Ag3AuTeSe (Cm)

Ag3AuTeSe was derived from Ag4SSe (P1) by replacing S by Te, then replacing 25% of the Ag by Au in an ordered pattern.

Structure relaxed by r2SCAN+D3(BJ) in our DFT code. Also run on that structure: the hybrid HSE06+D3(BJ) (VASP) and r2SCAN+rVV10 (VASP). Relaxed separately: rVV10 (our DFT code).

Computing times, on virtual CPUs of a shared AMD EPYC server
Method | k-points | One run
r2SCAN+D3(BJ) (our DFT code) | 8×6×6 | 2.7 min on 1 CPU
rVV10 (our DFT code) | 8×6×6 | 2 min on 1 CPU
r2SCAN+rVV10 (VASP) | 8×6×6 | not given
HSE06+D3(BJ) (VASP) | 8×6×6 | not given
M06-SX (VASP) | 8×6×6 | not given
One run is the wall time to compute the 6-atom cell from scratch, at fixed geometry with those k-points, plus any analysis of its bands, orbitals and charges, which differs between methods. HSE06+D3(BJ) (VASP) takes its exact exchange from every second k-point along each axis. M06-SX (VASP) takes its exact exchange from every second k-point along each axis.

A machine-learned potential finds that this structure, once disturbed, distorts and gains at least 49 meV per atom. Spin-orbit coupling is left out of the properties listed below, though the crystal holds Te.

The crystal is monoclinic (Cm). Its primitive cell in POSCAR format:
Ag3AuTeSe
1.0
4.4924 -0.3836 -0.2047
0.8367 5.7056 0.1017
-0.073 0.1075 5.7661
Te Se Au Ag
1 1 1 3
Direct
0.3801 0.7642 0.2831
0.6458 0.2863 0.761
0.9935 0.0288 0.0185
0.9624 0.0075 0.5192
0.0409 0.5008 0.5465
0.9624 0.5281 0.0397

Property | Method and value
Band gap (eV) | r2SCAN+D3(BJ) gives 0.51, HSE06+D3(BJ) gives 0.89, rVV10 gives 0.38, r2SCAN+rVV10 gives 0.43
Formation energy (eV/atom) | r2SCAN+D3(BJ) gives −0.042, rVV10 gives −0.007
Volume per atom (Å³) | r2SCAN+D3(BJ) gives 24.92, rVV10 gives 26.44
Harmonic-mean electron mass (m_e) | r2SCAN+D3(BJ) gives 0.191, rVV10 gives 0.187
Harmonic-mean hole mass (m_e) | r2SCAN+D3(BJ) gives 0.34, rVV10 gives 0.33

In r2SCAN+D3(BJ) the gap is indirect; the valence edge is mainly Te p, Se p and Ag d; the conduction edge is mainly Ag p and Au p.

At 0 K, r2SCAN+D3(BJ) finds a vibration that is very soft or unstable.